Relaxed structures: HfZrCN

Shear strain was applied to HfZrCN between [100] and [010]. The strain is the decrease of the right angle between them, in hundredths of a radian. Indices refer to the conventional cell of the ordered crystal (P21/m). On the hexagonal axes of the simpler crystal in which C and N aren't told apart, [010] is of the type <11-20> and [100] is of the type <10-10>. Only the atoms relaxed in the strained cells.

HfZrCN (P21/m), +1.12% shear strain between [100] and [010], relaxed in PBEsol (VASP):
{"group": "P-1", "cell": {"a": 3.239, "b": 5.614, "c": 5.62, "alpha": 70.52, "beta": 89.79, "gamma": 89.36}, "sites": [["C", "2i", 0.25, 0.0015, 0.2467], ["Hf", "2i", 0.2511, 0.7524, 0.999], ["N", "2i", 0.2501, 0.4982, 0.7578], ["Zr", "2i", 0.2488, 0.2477, 0.5005]]}

HfZrCN (P21/m), +2.25% shear strain between [100] and [010], relaxed in PBEsol (VASP):
{"group": "P-1", "cell": {"a": 3.239, "b": 5.614, "c": 5.62, "alpha": 70.52, "beta": 89.57, "gamma": 88.71}, "sites": [["C", "2i", 0.2501, 0.0015, 0.2467], ["Hf", "2i", 0.2521, 0.7524, 0.999], ["N", "2i", 0.2502, 0.4982, 0.7577], ["Zr", "2i", 0.2477, 0.2476, 0.5005]]}

HfZrCN (P21/m), +3.38% shear strain between [100] and [010], relaxed in PBEsol (VASP):
{"group": "P-1", "cell": {"a": 3.239, "b": 5.615, "c": 5.62, "alpha": 70.52, "beta": 89.35, "gamma": 88.06}, "sites": [["C", "2i", 0.2501, 0.0015, 0.2467], ["Hf", "2i", 0.2531, 0.7525, 0.999], ["N", "2i", 0.2503, 0.4982, 0.7577], ["Zr", "2i", 0.2466, 0.2476, 0.5005]]}
